ZrTi2CuCd2 (I4/mmm)

This crystal was derived from Zr3ZnIn2 (P4/mmm) by replacing 66.7% of the Zr by Ti in an ordered pattern, then replacing Zn by Cu, then replacing In by Cd.

Structure relaxed by r2SCAN in a DFT program. Relaxed separately: the hybrid HSE06 and PBEsol.

Computing times, on virtual CPUs of a shared AMD EPYC server
Method | k-points | One run
r2SCAN | 7×7×7 | 2.3 min on 2 CPUs
PBEsol | 7×7×7 | 1.9 min on 1 CPU
r2SCAN+D3(BJ)-ATM | 7×7×7 | 80 s on 2 CPUs
HSE06 | 7×7×7 | 1.7 min on 16 CPUs
HISS | 7×7×7 | 2.5 min on 16 CPUs
PBEsol+DMFT (w2dynamics) | 8×8×8 | not given
One run is the wall time to compute the 12-atom cell from scratch, at fixed geometry with those k-points, plus any analysis of its bands, orbitals and charges, which differs between methods. DMFT's k-points and times are for primitive cells, which can have fewer atoms, and one run covers its bands and all the iterations of its loop.

r2SCAN tends to overstate a metal's moments. HSE06 tends to make a metal's bands too wide and its moments too large, so a GGA is often nearer to measurement. The density of states is a broadened average over interpolated bands, and can be 20% or more from the value at the Fermi level itself. Bulk ZrTi2CuCd2 was computed with parallel spins. At its relaxed geometry under PBEsol, one antiparallel start ends within 15 meV per magnetic atom, so the true order is left open. That test may not hold for r2SCAN, which finds much larger moments.

The crystal is tetragonal (I4/mmm). Its primitive cell in extended XYZ format, in Å:
12
Lattice="-2.9844 2.9844 0 -2.9844 -2.9844 0 2.9844 0 12.2937" pbc="T T T"
Cu -1.492 -1.492 6.147
Cu -1.492 1.492 6.147
Ti 0 0 0
Ti -2.984 0 0
Ti 0 0 4.311
Ti -2.984 0 7.982
Zr -2.984 0 4.417
Zr 0 0 7.877
Cd -1.492 -1.492 2.112
Cd -1.492 1.492 2.112
Cd -1.492 -1.492 10.182
Cd -1.492 1.492 10.182

Property | r2SCAN | HSE06 | PBEsol
Formation energy (eV/atom) | −0.071 | −0.066 | −0.051
Spin moment per atom (μB) | 0.50 | 0.58 | 0.12
Volume per atom (Å³) | 18.25 | 18.51 | 17.47
Bulk modulus (GPa) | n/a | n/a | 110
Density of states within 0.4 eV of E_F (states/eV per atom) | 0.76 | 0.52 | 1.12
Highest phonon at Γ (cm⁻¹) | 214 | n/a | 242

It has no band gap in r2SCAN. It has none in HSE06 or HISS either. Dynamical mean-field theory (PBEsol+DMFT in w2dynamics; U = 3.7 eV and J = 0.57 eV on Ti d) describes the paramagnet at 600 K. Such results depend on U and J. The paramagnet is a metal whose quasiparticles are damped, so its mass enhancement is rough. It has a mass enhancement of 1.5 and unscreened d moments of up to 0.8 μB.

At 0 K, r2SCAN finds no imaginary vibration at the zone centre.